Relaxed structures: SrRh2

In SrRh2, every Rh atom was replaced by Co, Pd, Ir or Pt. Each began in the structure of SrRh2, and the atoms and the lattice relaxed within its symmetry.

SrCo2 (Fd-3m), spin-polarized, unstable to distortion according to a learned potential, relaxed in LDA (Quantum ESPRESSO):
{"group": "Fd-3m", "origin": 2, "cell": {"a": 7.178}, "sites": [["Co", "16d", 0, 0, 0.5], ["Sr", "8a", 0.125, 0.125, 0.125]]}

SrCo2 (Fd-3m), spin-polarized, unstable to distortion according to a learned potential, relaxed in r2SCAN (VASP):
{"group": "Fd-3m", "origin": 2, "cell": {"a": 7.476}, "sites": [["Co", "16d", 0, 0, 0.5], ["Sr", "8a", 0.125, 0.125, 0.125]]}

SrPt2 (Fd-3m), relaxed in PBEsol (VASP):
{"group": "Fd-3m", "origin": 2, "cell": {"a": 7.757}, "sites": [["Pt", "16d", 0, 0, 0.5], ["Sr", "8a", 0.125, 0.125, 0.125]]}

SrCo2 (Fd-3m), held on the lattice of SrRh2, spin-polarized, relaxed in PBEsol (VASP):
{"group": "Fd-3m", "origin": 2, "cell": {"a": 7.627}, "sites": [["Co", "16d", 0, 0, 0.5], ["Sr", "8a", 0.125, 0.125, 0.125]]}

SrCo2 (Fd-3m), held on the lattice of SrRh2, spin-polarized, relaxed in r2SCAN (VASP):
{"group": "Fd-3m", "origin": 2, "cell": {"a": 7.7}, "sites": [["Co", "16d", 0, 0, 0.5], ["Sr", "8a", 0.125, 0.125, 0.125]]}
